Computed properties of SnHg2ZnTe4 (Pmm2)

SnHg2ZnTe4 was derived from CdHg2ZnTe4 (Pmm2; itself made from MgCdTe2 by substitution) by replacing Cd by Sn.

How was it computed?
We optimised the atoms and lattice with plane-wave r2SCAN, keeping the symmetry. For comparison we relaxed it with the hybrid HSE06 and PBEsol.

Computing times, on virtual CPUs of a shared AMD EPYC server
Method | k-points | One run
r2SCAN | 5×3×4 | 60 s on 1 CPU
PBEsol | 5×3×4 | 41 s on 1 CPU
r2SCAN0 | 4×2×3 | 76 s on 2 CPUs
HSE06 | 4×2×3 | 50 s on 2 CPUs
One run is the wall time to compute the 8-atom cell from scratch, at fixed geometry with those k-points, plus any analysis of its bands, orbitals and charges, which differs between methods. Semilocal runs correct the energies, forces and stresses of r2SCAN0 and HSE06 for a coarse k-mesh, and a single run's time leaves them out.

A machine-learned potential finds that this structure, once disturbed, distorts and gains at least 12 meV per atom. Spin-orbit coupling is left out of the properties listed below, though the crystal holds Hg and Te. The HSE06 k-mesh is coarse, which can put its gap about 0.1 eV off.

Where are the atoms?
The crystal is orthorhombic (Pmm2). Its primitive cell in JSON:
{"lattice_angstrom": [[4.5272, 0.0, 0.0], [0.0, 10.1471, 0.0], [0.0, 0.0, 6.2189]], "species": ["Zn", "Sn", "Te", "Te", "Te", "Te", "Hg", "Hg"], "fractional": [[0.0, 0.5, 0.0265], [0.0, 0.0, 0.006], [0.5, 0.0, 0.6866], [0.0, 0.2789, 0.2374], [0.5, 0.5, 0.7927], [0.0, 0.7211, 0.2374], [0.5, 0.2822, 0.5067], [0.5, 0.7178, 0.5067]]}

What is known of its stability?
At 0 K, r2SCAN finds a vibration that is very soft or unstable.

What does the calculation predict?
Property | r2SCAN | HSE06 | PBEsol
Band gap (eV) | 0.04 | 0.39 | 0.00
Formation energy (eV/atom) | −0.205 | −0.262 | −0.128
Volume per atom (Å³) | 35.71 | 36.06 | 34.81
Harmonic-mean electron mass (m_e) | n/a | 0.182 | n/a

r2SCAN+rVV10+SOC in a DFT program has no result, as it relaxes the crystal to another structure.